Relaxed structures: SnGe7Se8

In SnGe7Se8, one Ge atom in 14 (site 5 of 7) was replaced by Li, In or Bi. All runs used one cell of 32 atoms, in which the atoms and the lattice relaxed.

SnGe7Se8 (Pm), relaxed in r2SCAN+rVV10 (our DFT code):
{"group": "Pm", "cell": {"a": 9.075, "b": 3.845, "c": 11.036, "beta": 90.06}, "sites": [["Ge", "1a", 0.0616, 0, 0.1283], ["Ge", "1a", 0.1911, 0, 0.6204], ["Ge", "1a", 0.5573, 0, 0.1255], ["Ge", "1a", 0.6911, 0, 0.6259], ["Ge", "1b", 0.3109, 0.5, 0.3759], ["Ge", "1b", 0.4442, 0.5, 0.8693], ["Ge", "1b", 0.81, 0.5, 0.3765], ["Se", "1a", 0.2578, 0, 0.8465], ["Se", "1a", 0.4964, 0, 0.3515], ["Se", "1a", 0.7381, 0, 0.8528], ["Se", "1a", 0.9957, 0, 0.3521], ["Se", "1b", 0.0061, 0.5, 0.6434], ["Se", "1b", 0.2467, 0.5, 0.1491], ["Se", "1b", 0.5035, 0.5, 0.6432], ["Se", "1b", 0.7436, 0.5, 0.15], ["Sn", "1b", 0.9458, 0.5, 0.8895]]}

SnGe7Se8 (Pm), relaxed in rVV10 (our DFT code):
{"group": "Pm", "cell": {"a": 9.008, "b": 3.985, "c": 11.341, "beta": 90.2}, "sites": [["Ge", "1a", 0.3143, 0, 0.3732], ["Ge", "1a", 0.441, 0, 0.8668], ["Ge", "1a", 0.8147, 0, 0.3747], ["Ge", "1b", 0.0651, 0.5, 0.1298], ["Ge", "1b", 0.1866, 0.5, 0.623], ["Ge", "1b", 0.5602, 0.5, 0.1289], ["Ge", "1b", 0.6878, 0.5, 0.6282], ["Se", "1a", 0.2566, 0, 0.1454], ["Se", "1a", 0.494, 0, 0.6402], ["Se", "1a", 0.7525, 0, 0.1479], ["Se", "1a", 0.995, 0, 0.6405], ["Se", "1b", 0.0063, 0.5, 0.3543], ["Se", "1b", 0.2481, 0.5, 0.8494], ["Se", "1b", 0.5062, 0.5, 0.3552], ["Se", "1b", 0.7286, 0.5, 0.8557], ["Sn", "1a", 0.943, 0, 0.8869]]}

SnGe7Se8 (Pm), relaxed in vdW-DF2 (VASP):
{"group": "Pm", "cell": {"a": 9.667, "b": 4.05, "c": 12.055, "beta": 90.23}, "sites": [["Ge", "1a", 0.3288, 0, 0.366], ["Ge", "1a", 0.4249, 0, 0.8598], ["Ge", "1a", 0.8297, 0, 0.3666], ["Ge", "1b", 0.0796, 0.5, 0.1357], ["Ge", "1b", 0.1722, 0.5, 0.6294], ["Ge", "1b", 0.5749, 0.5, 0.1365], ["Ge", "1b", 0.6734, 0.5, 0.6359], ["Se", "1a", 0.2615, 0, 0.1497], ["Se", "1a", 0.4897, 0, 0.6449], ["Se", "1a", 0.7577, 0, 0.1518], ["Se", "1a", 0.9907, 0, 0.6456], ["Se", "1b", 0.0117, 0.5, 0.3496], ["Se", "1b", 0.2427, 0.5, 0.8446], ["Se", "1b", 0.5111, 0.5, 0.3515], ["Se", "1b", 0.7246, 0.5, 0.8531], ["Sn", "1a", 0.9268, 0, 0.8793]]}

SnGe7Se8 (Pm), relaxed in LDA (CP2K):
{"group": "Pm", "cell": {"a": 8.554, "b": 3.855, "c": 10.74, "beta": 90.11}, "sites": [["Ge", "1a", 0.3079, 0, 0.3802], ["Ge", "1a", 0.4485, 0, 0.8732], ["Ge", "1a", 0.8084, 0, 0.3825], ["Ge", "1b", 0.0593, 0.5, 0.1252], ["Ge", "1b", 0.1939, 0.5, 0.6171], ["Ge", "1b", 0.5541, 0.5, 0.1223], ["Ge", "1b", 0.6935, 0.5, 0.6206], ["Se", "1a", 0.2552, 0, 0.1447], ["Se", "1a", 0.4955, 0, 0.6385], ["Se", "1a", 0.7504, 0, 0.1474], ["Se", "1a", 0.9972, 0, 0.6377], ["Se", "1b", 0.0042, 0.5, 0.3566], ["Se", "1b", 0.2512, 0.5, 0.8511], ["Se", "1b", 0.504, 0.5, 0.356], ["Se", "1b", 0.7288, 0.5, 0.8552], ["Sn", "1a", 0.948, 0, 0.8917]]}

In substituting for Ge (site 5 of 7) in SnGe7Se8 (Pm), 1 in 14, relaxed in r2SCAN+rVV10 (our DFT code):
32
Lattice="0 -7.6673 0 9.1719 0 -0.0373 -0.0484 3.8336 10.9851" pbc="T T T"
In 5.008 -5.75 1.071
Ge 0.556 -5.75 1.423
Ge 0.539 -1.917 1.415
Ge 5.174 -1.917 1.366
Se 6.869 -3.773 1.571
Se 6.869 -0.061 1.571
Se 2.232 -3.834 1.677
Se 2.232 0 1.677
Se 4.487 -5.75 3.83
Se 9.092 -5.75 3.836
Se 4.548 -1.917 3.858
Se 9.105 -1.917 3.857
Ge 7.398 -3.831 4.069
Ge 7.398 -0.003 4.069
Ge 2.855 -3.84 4.171
Ge 2.855 0.007 4.171
Ge 1.689 -1.917 6.756
Ge 6.291 -1.917 6.805
Ge 1.735 1.917 6.825
Ge 6.284 1.917 6.833
Se 0.038 -3.852 7.076
Se 4.591 -3.825 7.101
Se 0.038 0.018 7.076
Se 4.591 -0.009 7.101
Se 2.296 -1.917 9.269
Se 6.803 -1.917 9.299
Se 6.745 1.917 9.328
Se 2.356 1.917 9.352
Ge 4.003 -3.786 9.597
Ge 4.003 -0.047 9.597
Sn 8.648 -3.854 9.758
Sn 8.648 0.02 9.758

In substituting for Ge (site 5 of 7) in SnGe7Se8 (Pm), 1 in 14, relaxed in rVV10 (our DFT code):
32
Lattice="0 -8.0053 0 8.9711 0 -0.0529 -0.0644 4.0027 11.3811" pbc="T T T"
In 4.927 -6.004 1.284
Ge 0.575 -6.004 1.496
Ge 0.556 -2.001 1.488
Ge 5.074 -2.001 1.458
Se 6.826 -3.926 1.596
Se 6.826 -0.076 1.596
Se 2.303 -4.017 1.677
Se 2.303 0.014 1.677
Se 0.04 -6.004 4.036
Se 0.055 -2.001 4.049
Se 4.554 -2.001 4.037
Se 4.498 -6.004 4.106
Ge 7.283 -3.998 4.173
Ge 7.283 -0.004 4.173
Ge 2.815 -4.002 4.267
Ge 2.815 -0.001 4.267
Ge 1.604 -2.001 7.064
Ge 6.107 -2.001 7.116
Ge 1.622 2.001 7.101
Ge 6.094 2.001 7.095
Se 8.86 -4.009 7.227
Se 8.86 0.007 7.227
Se 4.364 -3.996 7.284
Se 4.364 -0.007 7.284
Se 2.153 -2.001 9.642
Se 6.494 -2.001 9.696
Se 2.17 2.001 9.679
Se 6.473 2.001 9.686
Ge 3.892 -3.99 9.856
Ge 3.892 -0.012 9.856
Sn 8.413 -4.017 10.029
Sn 8.413 0.015 10.029

In substituting for Ge (site 5 of 7) in SnGe7Se8 (Pm), 1 in 14, relaxed in vdW-DF2 (VASP):
32
Lattice="0 -8.1623 0 9.626 0 -0.071 -0.0867 4.0812 12.0847" pbc="T T T"
In 5.467 -6.122 1.476
Ge 0.772 -6.122 1.647
Ge 0.769 -2.041 1.647
Ge 5.563 -2.041 1.611
Se 7.368 -3.972 1.701
Se 7.368 -0.109 1.701
Se 2.527 -4.095 1.84
Se 2.527 0.014 1.84
Se 0.082 -6.122 4.207
Se 0.114 -2.041 4.235
Se 4.939 -2.041 4.232
Se 4.839 -6.122 4.322
Ge 7.957 -4.069 4.303
Ge 7.957 -0.013 4.303
Ge 3.151 -4.065 4.457
Ge 3.151 -0.016 4.457
Ge 1.568 -2.041 7.593
Ge 1.574 2.041 7.608
Ge 6.385 2.041 7.624
Se 9.447 -4.084 7.718
Ge 6.391 -2.041 7.653
Se 9.447 0.003 7.718
Se 4.622 -4.076 7.785
Se 4.622 -0.005 7.785
Se 2.245 -2.041 10.194
Se 2.252 2.041 10.213
Se 6.898 2.041 10.243
Se 6.91 -2.041 10.269
Ge 4.003 -4.076 10.374
Ge 4.003 -0.005 10.374
Sn 8.856 -4.095 10.546
Sn 8.856 0.013 10.546

In substituting for Ge (site 5 of 7) in SnGe7Se8 (Pm), 1 in 14, relaxed in LDA (CP2K) (doubtful: it relaxed to a cell whose proportions differ from the given one's by over 8%):
32
Lattice="0 -7.7276 0 8.5253 0 -0.0395 -0.0484 3.8638 10.805" pbc="T T T"
In 4.616 -5.796 1.147
Ge 4.78 -1.932 1.333
Ge 0.491 -5.796 1.381
Ge 0.452 -1.932 1.376
Se 6.474 -3.799 1.535
Se 6.474 -0.065 1.535
Se 2.166 -3.872 1.586
Se 2.166 0.008 1.586
Se 4.305 -1.932 3.849
Se 0.026 -5.796 3.865
Se 4.276 -5.796 3.908
Se 0.041 -1.932 3.879
Ge 2.623 -3.869 4.12
Ge 6.872 -3.859 4.058
Ge 2.623 0.006 4.12
Ge 6.872 -0.004 4.058
Ge 1.599 -1.932 6.644
Ge 5.867 -1.932 6.666
Ge 1.621 1.932 6.693
Ge 5.844 1.932 6.655
Se 8.452 -3.871 6.847
Se 8.452 0.008 6.847
Se 4.168 -3.856 6.895
Se 4.168 -0.008 6.895
Se 2.082 -1.932 9.168
Se 6.192 -1.932 9.188
Se 2.103 1.932 9.215
Se 6.16 1.932 9.198
Ge 3.78 -3.849 9.419
Ge 3.78 -0.015 9.419
Sn 8.051 -3.878 9.579
Sn 8.051 0.014 9.579

Bi substituting for Ge (site 5 of 7) in SnGe7Se8 (Pm), 1 in 14, relaxed in r2SCAN+rVV10 (our DFT code):
32
Lattice="0 -7.6872 0 9.0264 0 -0.0303 -0.0377 3.8436 11.1272" pbc="T T T"
Bi 4.869 -5.765 1.124
Ge 0.537 -1.922 1.429
Ge 4.994 -1.922 1.389
Ge 0.498 -5.765 1.462
Se 6.755 -3.77 1.625
Se 6.755 -0.073 1.625
Se 2.219 -3.872 1.704
Se 2.219 0.028 1.704
Se 8.958 -5.765 3.913
Se 4.474 -1.922 3.909
Se 8.979 -1.922 3.889
Se 4.459 -5.765 3.959
Ge 2.782 -3.841 4.24
Ge 7.272 -3.841 4.174
Ge 2.782 -0.003 4.24
Ge 7.272 -0.003 4.174
Ge 1.697 -1.922 6.899
Ge 6.224 -1.922 6.912
Ge 1.714 1.922 6.917
Ge 6.24 1.922 6.936
Se 4.524 -3.844 7.121
Se 4.524 0.001 7.121
Se 0.024 -3.85 7.173
Se 0.024 0.007 7.173
Se 2.313 -1.922 9.401
Se 6.668 -1.922 9.45
Se 2.313 1.922 9.442
Se 6.617 1.922 9.468
Ge 4.013 -3.857 9.616
Ge 4.013 0.013 9.616
Sn 8.543 -3.865 9.872
Sn 8.543 0.021 9.872

Bi substituting for Ge (site 5 of 7) in SnGe7Se8 (Pm), 1 in 14, relaxed in rVV10 (our DFT code):
32
Lattice="0 -7.9718 0 8.9869 0 -0.0439 -0.0532 3.9859 11.4214" pbc="T T T"
Bi 4.893 -5.979 1.201
Ge 4.976 -1.993 1.442
Ge 0.515 -5.979 1.515
Ge 0.555 -1.993 1.482
Se 6.794 -3.906 1.645
Se 6.794 -0.08 1.645
Se 2.281 -4.014 1.711
Se 2.281 0.028 1.711
Se 0.031 -1.993 4.043
Se 4.523 -1.993 4.034
Se 0.006 -5.979 4.067
Se 4.517 -5.979 4.078
Ge 2.788 -3.981 4.324
Ge 7.269 -3.984 4.269
Ge 2.788 -0.005 4.324
Ge 7.269 -0.001 4.269
Ge 1.654 -1.993 7.117
Ge 6.151 -1.993 7.1
Ge 1.662 1.993 7.117
Ge 6.178 1.993 7.138
Se 4.416 -3.989 7.273
Se 8.914 -3.99 7.282
Se 4.416 0.003 7.273
Se 8.914 0.004 7.282
Se 2.215 -1.993 9.686
Se 6.551 -1.993 9.709
Se 2.212 1.993 9.706
Se 6.504 1.993 9.738
Ge 3.961 -4.004 9.846
Ge 3.961 0.018 9.846
Sn 8.475 -4.004 10.084
Sn 8.475 0.018 10.084

Bi substituting for Ge (site 5 of 7) in SnGe7Se8 (Pm), 1 in 14, relaxed in vdW-DF2 (VASP):
32
Lattice="0 -8.1555 0 9.6606 0 -0.0222 -0.0272 4.0777 12.0619" pbc="T T T"
Bi 5.513 -6.117 1.414
Ge 0.803 -6.117 1.649
Ge 0.807 -2.039 1.63
Ge 5.551 -2.039 1.622
Se 2.568 -4.095 1.842
Se 7.401 -3.975 1.783
Se 7.401 -0.102 1.783
Se 2.568 0.018 1.842
Se 0.125 -6.117 4.229
Se 0.12 -2.039 4.229
Se 4.961 -2.039 4.244
Se 4.906 -6.117 4.267
Ge 8.039 -4.08 4.442
Ge 8.039 0.002 4.442
Ge 3.176 -4.052 4.472
Ge 3.176 -0.026 4.472
Ge 1.607 -2.039 7.574
Ge 1.617 2.039 7.594
Ge 6.464 2.039 7.645
Se 9.521 -4.079 7.748
Ge 6.44 -2.039 7.659
Se 9.521 0.001 7.748
Se 4.685 -4.077 7.752
Se 4.685 -0.001 7.752
Se 2.283 -2.039 10.173
Se 2.292 2.039 10.199
Ge 4.043 -4.07 10.346
Se 6.973 -2.039 10.306
Ge 4.043 -0.008 10.346
Se 6.949 2.039 10.265
Sn 8.928 -4.102 10.583
Sn 8.928 0.024 10.583

Bi substituting for Ge (site 5 of 7) in SnGe7Se8 (Pm), 1 in 14, relaxed in LDA (CP2K):
32
Lattice="0 -7.7071 0 8.5332 0 -0.03 -0.036 3.8535 10.8947" pbc="T T T"
Bi 4.615 -5.78 1.107
Ge 4.691 -1.927 1.327
Ge 0.425 -5.78 1.42
Ge 0.449 -1.927 1.389
Se 2.135 -3.873 1.636
Se 6.467 -3.762 1.589
Se 6.467 -0.092 1.589
Se 2.135 0.019 1.636
Se -0.008 -5.78 3.917
Se 4.282 -5.78 3.933
Se 0.019 -1.927 3.901
Se 4.275 -1.927 3.864
Ge 2.591 -3.852 4.188
Ge 6.847 -3.851 4.158
Ge 2.591 -0.001 4.188
Ge 6.847 -0.002 4.158
Ge 1.644 -1.927 6.736
Ge 5.9 -1.927 6.677
Ge 1.656 1.927 6.732
Ge 5.93 1.927 6.75
Se 4.214 -3.857 6.914
Se 8.491 -3.862 6.935
Se 4.214 0.004 6.914
Se 8.491 0.008 6.935
Se 6.243 -1.927 9.231
Se 2.134 -1.927 9.251
Se 2.142 1.927 9.273
Se 6.179 1.927 9.299
Ge 3.841 -3.88 9.429
Ge 3.841 0.026 9.429
Sn 8.104 -3.865 9.666
Sn 8.104 0.011 9.666
